Relaxed structures: Pd3P2S8

In Pd3P2S8, one P atom in 4 was replaced by As, Sn or Sb. All runs used one cell of 26 atoms, in which the atoms and the lattice relaxed.

As substituting for P in Pd3P2S8 (P-3m1), 1 in 4, relaxed in PBE+D3(BJ) (VASP):
{"group": "P3m1", "cell": {"a": 6.8, "c": 14.614}, "sites": [["As", "1a", 0, 0, 0.325], ["P", "1a", 0, 0, 0.8317], ["P", "1c", "2/3", "1/3", 0.1658], ["P", "1c", "2/3", "1/3", 0.6697], ["Pd", "3d", 0.3326, 0.1663, 0.5026], ["Pd", "3d", 0.3328, 0.1664, 0.999], ["S", "1a", 0, 0, 0.1844], ["S", "1a", 0, 0, 0.7007], ["S", "1c", "2/3", "1/3", 0.2971], ["S", "1c", "2/3", "1/3", 0.8008], ["S", "3d", 0.156, 0.312, 0.9048], ["S", "3d", 0.161, 0.3221, 0.412], ["S", "3d", 0.5107, 0.0214, 0.5971], ["S", "3d", 0.5107, 0.0214, 0.0927]]}

Sn substituting for P in Pd3P2S8 (P-3m1), 1 in 4, spin-polarized, relaxed in PBE+D3(BJ) (VASP):
{"group": "P3m1", "cell": {"a": 6.775, "c": 14.72}, "sites": [["P", "1a", 0, 0, 0.8313], ["P", "1c", "2/3", "1/3", 0.1643], ["P", "1c", "2/3", "1/3", 0.6719], ["Pd", "3d", 0.3318, 0.1659, 0.5063], ["Pd", "3d", 0.333, 0.1665, 0.9985], ["S", "1a", 0, 0, 0.1569], ["S", "1a", 0, 0, 0.7016], ["S", "1c", "2/3", "1/3", 0.2949], ["S", "1c", "2/3", "1/3", 0.8029], ["S", "3d", 0.1566, 0.3132, 0.9041], ["S", "3d", 0.1671, 0.3341, 0.4186], ["S", "3d", 0.5098, 0.0197, 0.092], ["S", "3d", 0.5099, 0.0197, 0.6011], ["Sn", "1a", 0, 0, 0.315]]}

Sb substituting for P in Pd3P2S8 (P-3m1), 1 in 4, relaxed in PBE+D3(BJ) (VASP):
{"group": "P3m1", "cell": {"a": 6.821, "c": 14.783}, "sites": [["P", "1a", 0, 0, 0.8313], ["P", "1c", "2/3", "1/3", 0.1608], ["P", "1c", "2/3", "1/3", 0.6723], ["Pd", "3d", 0.3321, 0.166, 0.9967], ["Pd", "3d", 0.3329, 0.1665, 0.5073], ["S", "1a", 0, 0, 0.1678], ["S", "1a", 0, 0, 0.7018], ["S", "1c", "2/3", "1/3", 0.2912], ["S", "1c", "2/3", "1/3", 0.802], ["S", "3d", 0.1555, 0.3111, 0.9036], ["S", "3d", 0.166, 0.332, 0.4205], ["S", "3d", 0.511, 0.0221, 0.0889], ["S", "3d", 0.5113, 0.0225, 0.6005], ["Sb", "1a", 0, 0, 0.3203]]}
